Relaxed structures: Co2Cu

In Co2Cu, every Co atom was replaced by Ni, Rh or Ir. Each began in the structure of Co2Cu, and the atoms and the lattice relaxed within its symmetry.

Co2Cu (P2/m), spin-polarized, relaxed in PBEsol (VASP):
{"group": "P2/m", "cell": {"a": 4.326, "b": 2.451, "c": 6.061, "beta": 91.49}, "sites": [["Co", "1f", 0, 0.5, 0.5], ["Co", "1g", 0.5, 0, 0.5], ["Co", "2m", 0.1587, 0, 0.1728], ["Cu", "2n", 0.3368, 0.5, 0.8336]]}

Ni2Cu (P2/m), spin-polarized, relaxed in PBEsol (VASP):
{"group": "P2/m", "cell": {"a": 4.288, "b": 2.465, "c": 6.05, "beta": 90.23}, "sites": [["Cu", "2n", 0.3341, 0.5, 0.8346], ["Ni", "1f", 0, 0.5, 0.5], ["Ni", "1g", 0.5, 0, 0.5], ["Ni", "2m", 0.1625, 0, 0.1717]]}

Rh2Cu (P2/m), relaxed in PBEsol (VASP):
{"group": "P2/m", "cell": {"a": 4.566, "b": 2.648, "c": 6.427, "beta": 90.08}, "sites": [["Cu", "2n", 0.3421, 0.5, 0.8353], ["Rh", "1f", 0, 0.5, 0.5], ["Rh", "1g", 0.5, 0, 0.5], ["Rh", "2m", 0.1592, 0, 0.165]]}

Ir2Cu (P2/m), held on the lattice of Co2Cu, relaxed in PBEsol (VASP):
{"group": "P2/m", "cell": {"a": 4.326, "b": 2.451, "c": 6.061, "beta": 91.49}, "sites": [["Cu", "2n", 0.3395, 0.5, 0.8351], ["Ir", "1f", 0, 0.5, 0.5], ["Ir", "1g", 0.5, 0, 0.5], ["Ir", "2m", 0.1674, 0, 0.1601]]}
